Relaxed structures: Al2PAs

Biaxial strain was applied to Al2PAs in the (0001) plane. Positive strain is tensile. Indices refer to the conventional cell of the ordered crystal (P3m1). On the cubic axes of the simpler crystal in which P and As aren't told apart, (0001) is of the type {111}. The atoms and the rest of the lattice relaxed, so that the only stress is the imposed one.

Al2PAs (P3m1), relaxed in LDA:
{"group": "P3m1", "cell": {"a": 3.911, "c": 19.153}, "sites": [["Al", "1a", 0, 0, 0.3372], ["Al", "1a", 0, 0, 0.8326], ["Al", "1b", "1/3", "2/3", 0.4992], ["Al", "1b", "1/3", "2/3", 0.9946], ["Al", "1c", "2/3", "1/3", 0.1659], ["Al", "1c", "2/3", "1/3", 0.6706], ["As", "1b", "1/3", "2/3", 0.1217], ["As", "1b", "1/3", "2/3", 0.6262], ["As", "1c", "2/3", "1/3", 0.2929], ["P", "1a", 0, 0, 0.4602], ["P", "1a", 0, 0, 0.9556], ["P", "1c", "2/3", "1/3", 0.7934]]}

Al2PAs (P3m1), -2% biaxial strain in the (0001) plane, relaxed in LDA:
{"group": "P3m1", "cell": {"a": 3.833, "c": 19.37}, "sites": [["Al", "1a", 0, 0, 0.3381], ["Al", "1a", 0, 0, 0.8334], ["Al", "1b", "1/3", "2/3", 0.5], ["Al", "1b", "1/3", "2/3", 0.9954], ["Al", "1c", "2/3", "1/3", 0.1668], ["Al", "1c", "2/3", "1/3", 0.6714], ["As", "1b", "1/3", "2/3", 0.1208], ["As", "1b", "1/3", "2/3", 0.6253], ["As", "1c", "2/3", "1/3", 0.292], ["P", "1a", 0, 0, 0.4594], ["P", "1a", 0, 0, 0.9548], ["P", "1c", "2/3", "1/3", 0.7927]]}

Al2PAs (P3m1), -2% biaxial strain in the (0001) plane, relaxed in r2SCAN:
{"group": "P3m1", "cell": {"a": 3.865, "c": 19.515}, "sites": [["Al", "1a", 0, 0, 0.338], ["Al", "1a", 0, 0, 0.8333], ["Al", "1b", "1/3", "2/3", 0.4999], ["Al", "1b", "1/3", "2/3", 0.9954], ["Al", "1c", "2/3", "1/3", 0.1667], ["Al", "1c", "2/3", "1/3", 0.6712], ["As", "1b", "1/3", "2/3", 0.121], ["As", "1b", "1/3", "2/3", 0.6254], ["As", "1c", "2/3", "1/3", 0.2921], ["P", "1a", 0, 0, 0.4594], ["P", "1a", 0, 0, 0.9549], ["P", "1c", "2/3", "1/3", 0.7926]]}

Al2PAs (P3m1), -1% biaxial strain in the (0001) plane, relaxed in LDA:
{"group": "P3m1", "cell": {"a": 3.872, "c": 19.26}, "sites": [["Al", "1a", 0, 0, 0.3376], ["Al", "1a", 0, 0, 0.833], ["Al", "1b", "1/3", "2/3", 0.4996], ["Al", "1b", "1/3", "2/3", 0.995], ["Al", "1c", "2/3", "1/3", 0.1664], ["Al", "1c", "2/3", "1/3", 0.671], ["As", "1b", "1/3", "2/3", 0.1213], ["As", "1b", "1/3", "2/3", 0.6258], ["As", "1c", "2/3", "1/3", 0.2925], ["P", "1a", 0, 0, 0.4598], ["P", "1a", 0, 0, 0.9552], ["P", "1c", "2/3", "1/3", 0.7931]]}

Al2PAs (P3m1), -1% biaxial strain in the (0001) plane, relaxed in r2SCAN:
{"group": "P3m1", "cell": {"a": 3.905, "c": 19.415}, "sites": [["Al", "1a", 0, 0, 0.3376], ["Al", "1a", 0, 0, 0.8329], ["Al", "1b", "1/3", "2/3", 0.4996], ["Al", "1b", "1/3", "2/3", 0.9951], ["Al", "1c", "2/3", "1/3", 0.1663], ["Al", "1c", "2/3", "1/3", 0.6709], ["As", "1b", "1/3", "2/3", 0.1214], ["As", "1b", "1/3", "2/3", 0.6258], ["As", "1c", "2/3", "1/3", 0.2925], ["P", "1a", 0, 0, 0.4598], ["P", "1a", 0, 0, 0.9552], ["P", "1c", "2/3", "1/3", 0.793]]}

Al2PAs (P3m1), +1% biaxial strain in the (0001) plane, relaxed in LDA:
{"group": "P3m1", "cell": {"a": 3.95, "c": 19.05}, "sites": [["Al", "1a", 0, 0, 0.3368], ["Al", "1a", 0, 0, 0.8322], ["Al", "1b", "1/3", "2/3", 0.4988], ["Al", "1b", "1/3", "2/3", 0.9942], ["Al", "1c", "2/3", "1/3", 0.1655], ["Al", "1c", "2/3", "1/3", 0.6702], ["As", "1b", "1/3", "2/3", 0.1221], ["As", "1b", "1/3", "2/3", 0.6266], ["As", "1c", "2/3", "1/3", 0.2933], ["P", "1a", 0, 0, 0.4605], ["P", "1a", 0, 0, 0.9559], ["P", "1c", "2/3", "1/3", 0.7938]]}

Al2PAs (P3m1), +1% biaxial strain in the (0001) plane, relaxed in r2SCAN:
{"group": "P3m1", "cell": {"a": 3.983, "c": 19.225}, "sites": [["Al", "1a", 0, 0, 0.3368], ["Al", "1a", 0, 0, 0.8323], ["Al", "1b", "1/3", "2/3", 0.4989], ["Al", "1b", "1/3", "2/3", 0.9944], ["Al", "1c", "2/3", "1/3", 0.1656], ["Al", "1c", "2/3", "1/3", 0.6701], ["As", "1b", "1/3", "2/3", 0.1222], ["As", "1b", "1/3", "2/3", 0.6266], ["As", "1c", "2/3", "1/3", 0.2933], ["P", "1a", 0, 0, 0.4604], ["P", "1a", 0, 0, 0.9559], ["P", "1c", "2/3", "1/3", 0.7936]]}

Al2PAs (P3m1), +2% biaxial strain in the (0001) plane, relaxed in LDA:
{"group": "P3m1", "cell": {"a": 3.989, "c": 18.951}, "sites": [["Al", "1a", 0, 0, 0.3365], ["Al", "1a", 0, 0, 0.8318], ["Al", "1b", "1/3", "2/3", 0.4984], ["Al", "1b", "1/3", "2/3", 0.9939], ["Al", "1c", "2/3", "1/3", 0.1652], ["Al", "1c", "2/3", "1/3", 0.6698], ["As", "1b", "1/3", "2/3", 0.1225], ["As", "1b", "1/3", "2/3", 0.627], ["As", "1c", "2/3", "1/3", 0.2937], ["P", "1a", 0, 0, 0.4608], ["P", "1a", 0, 0, 0.9562], ["P", "1c", "2/3", "1/3", 0.7941]]}

Al2PAs (P3m1), +2% biaxial strain in the (0001) plane, relaxed in r2SCAN:
{"group": "P3m1", "cell": {"a": 4.023, "c": 19.135}, "sites": [["Al", "1a", 0, 0, 0.3365], ["Al", "1a", 0, 0, 0.832], ["Al", "1b", "1/3", "2/3", 0.4985], ["Al", "1b", "1/3", "2/3", 0.9941], ["Al", "1c", "2/3", "1/3", 0.1653], ["Al", "1c", "2/3", "1/3", 0.6698], ["As", "1b", "1/3", "2/3", 0.1226], ["As", "1b", "1/3", "2/3", 0.627], ["As", "1c", "2/3", "1/3", 0.2937], ["P", "1a", 0, 0, 0.4606], ["P", "1a", 0, 0, 0.9562], ["P", "1c", "2/3", "1/3", 0.7939]]}

Al2PAs (P3m1), +2% biaxial strain in the (0001) plane, other dimensions held, relaxed in LDA:
{"group": "P3m1", "cell": {"a": 3.989, "c": 19.153}, "sites": [["Al", "1a", 0, 0, 0.3367], ["Al", "1a", 0, 0, 0.8321], ["Al", "1b", "1/3", "2/3", 0.4987], ["Al", "1b", "1/3", "2/3", 0.9942], ["Al", "1c", "2/3", "1/3", 0.1655], ["Al", "1c", "2/3", "1/3", 0.6701], ["As", "1b", "1/3", "2/3", 0.1223], ["As", "1b", "1/3", "2/3", 0.6268], ["As", "1c", "2/3", "1/3", 0.2934], ["P", "1a", 0, 0, 0.4605], ["P", "1a", 0, 0, 0.9559], ["P", "1c", "2/3", "1/3", 0.7938]]}

Al2PAs (P3m1), +2% biaxial strain in the (0001) plane, other dimensions held, relaxed in r2SCAN:
{"group": "P3m1", "cell": {"a": 4.023, "c": 19.319}, "sites": [["Al", "1a", 0, 0, 0.3367], ["Al", "1a", 0, 0, 0.8322], ["Al", "1b", "1/3", "2/3", 0.4988], ["Al", "1b", "1/3", "2/3", 0.9943], ["Al", "1c", "2/3", "1/3", 0.1655], ["Al", "1c", "2/3", "1/3", 0.67], ["As", "1b", "1/3", "2/3", 0.1224], ["As", "1b", "1/3", "2/3", 0.6268], ["As", "1c", "2/3", "1/3", 0.2934], ["P", "1a", 0, 0, 0.4604], ["P", "1a", 0, 0, 0.9559], ["P", "1c", "2/3", "1/3", 0.7936]]}
